Trigonal HfZr4VN6 from first principles

HfZr4VN6 was modelled from HfTi4VN6 (P3m1; itself made from TiN by substitution) by replacing Ti by Zr.

Method
r2SCAN: meta-GGA DFT (our DFT code), gave the structure
HSE06: hybrid DFT (our DFT code), at the r2SCAN geometry
PBEsol: plane-wave DFT (our DFT code), relaxed for itself

Computing times, on virtual CPUs of a shared AMD EPYC server
Method | k-points | One run
r2SCAN (our DFT code) | 12×12×2 | 71 s on 1 CPU
r2SCAN (GPAW) | 12×12×2 | not given
PBEsol (our DFT code) | 12×12×2 | 32 s on 1 CPU
TPSS (VASP) | 12×12×2 | not given
HSE06 (our DFT code) | 11×11×2 | 51 s on 6 CPUs
PBEsol+DMFT (w2dynamics) | 12×12×2 | not given
One run is the wall time to compute the 12-atom cell from scratch, at fixed geometry with those k-points, plus any analysis of its bands, orbitals and charges, which differs between methods. DMFT's k-points and times are for primitive cells, which can have fewer atoms, and one run covers its bands and all the iterations of its loop.

The properties listed below are for a state without spin. A further run found that under PBEsol a magnetic state lies lower, so the missing moment comes from the set-up and isn't that functional's prediction. Bulk HfZr4VN6 was computed without spin, since parallel spins gain little or nothing in it. At its relaxed geometry under PBEsol, an antiparallel start keeps its moments and ends about 15 meV per magnetic atom lower, so the moment, gap and stability given are not the ground state's. HSE06 tends to make a metal's bands too wide and its moments too large, so a GGA is often nearer to measurement. The density of states is a broadened average over interpolated bands, and can be 20% or more from the value at the Fermi level itself.

Properties
Property | Method and value
Formation energy (eV/atom) | r2SCAN gives −1.768, PBEsol gives −1.761
Volume per atom (Å³) | r2SCAN gives 11.42, PBEsol gives 11.17
Bulk modulus (GPa) | PBEsol gives 276
Density of states within 0.4 eV of E_F (states/eV per atom) | r2SCAN gives 0.44, HSE06 gives 0.36, PBEsol gives 0.45
Shear modulus (GPa) | PBEsol gives 160
Debye temperature from elasticity (K) | PBEsol gives 646

It has no band gap in r2SCAN, and the states at the Fermi level are mainly Zr d and V d. It has none in HSE06 either. Dynamical mean-field theory (PBEsol+DMFT in w2dynamics; U = 5.8 eV and J = 0.64 eV on V d; a static U of 6 eV on N p) describes the paramagnet at 600 K. Such results depend on U and J, and some true Mott insulators stay metals. The paramagnet is a bad metal, in which d electrons of V scatter too strongly to form quasiparticles, so it has no mass enhancement. It has unscreened d moments of up to 1.9 μB.

Stability
At 0 K, PBEsol finds an imaginary vibration in a supercell of 600 atoms, which may only come from too few k-points.

Structure
data_HfZr4VN6
_symmetry_space_group_name_H-M 'P3m1'
_symmetry_Int_Tables_number 156
_cell_length_a 3.2
_cell_length_b 3.2
_cell_length_c 15.46
_cell_angle_alpha 90
_cell_angle_beta 90
_cell_angle_gamma 120
loop_
_atom_site_label
_atom_site_fract_x
_atom_site_fract_y
_atom_site_fract_z
N1 0.6667 0.3333 0.0933
N2 0 0 0.239
N3 0.3333 0.6667 0.407
N4 0.6667 0.3333 0.5811
N5 0 0 0.7572
N6 0.3333 0.6667 0.9228
Zr1 0 0 0.0125
Zr2 0.6667 0.3333 0.3206
Zr3 0 0 0.4956
Zr4 0.3333 0.6667 0.6673
V1 0.3333 0.6667 0.1653
Hf1 0.6667 0.3333 0.8383